Monoclinic ZrSnPt2Se8 from first principles

ZrSnPt2Se8 was built from ZrSnPt2Se8 (P2/m; itself made from SnSe2 by substitution) by rearranging the Sn and Pt atoms into a pattern of space group C2/m.

VASP relaxed the cell in r2SCAN+rVV10, with PBE PAW potentials (Se, Zr_sv, Sn_d, Pt), a 450 eV cutoff, Gaussian smearing of 0.02 eV. That geometry also served for the hybrid HSE06 (VASP). A copy was also relaxed with rev-vdW-DF2 (VASP).

Computing times, on virtual CPUs of a shared Intel Xeon server
Method | k-points | One run
r2SCAN+rVV10 (VASP) | 3×3×3 | 4.2 min on 12 CPUs
rev-vdW-DF2 (VASP) | 3×3×3 | 3.3 min on 8 CPUs
OFR2 (VASP) | 3×3×3 | 5.5 min on 4 CPUs
PBE0 (VASP) | 2×2×2 | 17 min on 16 CPUs
HSE06 (VASP) | 2×2×2 | 13 min on 16 CPUs
One run is the wall time to compute the 24-atom cell from scratch, at fixed geometry with those k-points, plus any analysis of its bands, orbitals and charges, which differs between methods.

Spin-orbit coupling is left out of the properties listed below, though the crystal holds Pt.

Monoclinic, C2/m (No. 12), with a = 12.037 Å, b = 7.526 Å, c = 14.123 Å, β = 114.6°
Se 8j (0.4644, 0.238, 0.1731), 4i (0.6579, 0, 0.0823), 4i (0.1630, 0, 0.0882), 4i (0.5661, 0, 0.4139), 4i (0.0821, 0, 0.4314), 8j (0.3038, 0.233, 0.3390)
Zr 4e (1/4, 1/4, 0)
Pt 4h (0, 0.253, 1/2), 4i (0.3738, 0, 0.2492)
Sn 4i (0.1226, 0, 0.7508)

In r2SCAN+rVV10 another ordering, of space group Pm, lies 9 meV/atom lower.

Method | Band gap (eV) | Formation energy (eV/atom) | Volume per atom (Å³) | Harmonic-mean hole mass (m_e)
r2SCAN+rVV10 | 0.77 | −0.703 | 24.23 | 0.48
HSE06 | 1.10 | n/a | n/a | n/a
rev-vdW-DF2 | 0.27 | −0.587 | 23.94 | n/a

In r2SCAN+rVV10 the gap is indirect; the valence edge is mainly Se p; the conduction edge is mainly Se p, Pt d and Zr d. PBE0 typically makes a semiconductor's gap 0.5 eV too wide. The hybrid PBE0 in the program VASP disagrees on the band gap, giving 1.76 eV. The tight-binding model GFN1-xTB has no result, as it relaxes the crystal to another structure.